Relaxed structures: NbSe2

In a sheet of NbSe2, every Nb atom was replaced by V, Mo, Ta or W. Each began in the structure of NbSe2, and the atoms and the in-plane lattice relaxed within its symmetry.

A sheet of NbSe2, relaxed in PBE (CP2K):
3
Lattice="3.4827 0 0 -1.7413 3.0161 0 0 0 16.3557" pbc="T T F"
Se 1.741 1.005 6.494
Nb 0 0 8.178
Se 1.741 1.005 9.862

A sheet of WSe2, relaxed in PBEsol (GPAW):
3
Lattice="3.2699 0 0 -1.635 2.8318 0 0 0 16.344" pbc="T T F"
Se 1.635 0.944 6.497
W 0 0 8.172
Se 1.635 0.944 9.847

A sheet of VSe2, held on the lattice of NbSe2, spin-polarized, relaxed in PBEsol (GPAW):
3
Lattice="3.4185 0 0 -1.7092 2.9605 0 0 0 16.3557" pbc="T T F"
Se 1.709 0.987 6.619
V 0 0 8.178
Se 1.709 0.987 9.737

A sheet of VSe2, held on the lattice of NbSe2, spin-polarized, relaxed in PBE (CP2K):
3
Lattice="3.4828 0 0 -1.7414 3.0162 0 0 0 16.3557" pbc="T T F"
Se 1.741 1.005 6.608
V 0 0 8.178
Se 1.741 1.005 9.748
